Crystal record: ZrV3Mo2Ge4 (Amm2)

This crystal was derived from Ti2MoGe2 (P4/mbm) by replacing Ti by V, then replacing 25% of the V by Zr in an ordered pattern.

How was it computed?
Our DFT code relaxed the cell in r2SCAN, with our DFT code's soft PAW datasets, plane waves to 500 eV, Gaussian smearing of 0.1 eV. A copy was also relaxed with PBEsol (our DFT code) and the machine-learned potential PET-OMat-S.

Computing times, on virtual CPUs of a shared AMD EPYC server
Method | k-points | One run
r2SCAN (our DFT code) | 5×5×10 | 95 s on 1 CPU
PBEsol (our DFT code) | 5×5×10 | 62 s on 1 CPU
LAK (VASP) | 5×5×10 | not given
PET-OMat-S | n/a | under 1 s on 1 CPU
One run is the wall time to compute the 10-atom cell from scratch, at fixed geometry with those k-points, plus any analysis of its bands, orbitals and charges, which differs between methods.

The density of states is a broadened average over interpolated bands, and can be 20% or more from the value at the Fermi level itself.

Where are the atoms?
Orthorhombic, Amm2 (No. 38), with a = 3.461 Å, b = 9.278 Å, c = 9.529 Å
Zr 2a (0, 0, 0.669)
V 2a (0, 0, 0.329), 4d (0, 0.162, 0.008)
Ge 2b (1/2, 0, 0.878), 2b (1/2, 0, 0.138), 4e (1/2, 0.141, 0.490)
Mo 4e (1/2, 0.249, 0.246)

What does the calculation predict?
Property | r2SCAN | PBEsol | PET-OMat-S
Formation energy (eV/atom) | −0.266 | −0.304 | −0.250
Volume per atom (Å³) | 15.30 | 15.00 | 15.56
Bulk modulus (GPa) | 179 | 183 | 161
Density of states within 0.4 eV of E_F (states/eV per atom) | 0.75 | 0.82 | n/a
Shear modulus (GPa) | 91 | 91 | 72
Debye temperature from elasticity (K) | 453 | 453 | 407

It has no band gap in r2SCAN, and the states at the Fermi level are mainly V d and Mo d. TM in the program VASP has no result, as its relaxation didn't settle in 14 steps.

What is known of its stability?
At 0 K, PBEsol finds no imaginary vibration at the zone centre. Its r2SCAN energy of mixing from V2MoGe2 and Zr2MoGe2 in the P4/mbm structure is +50 meV/atom.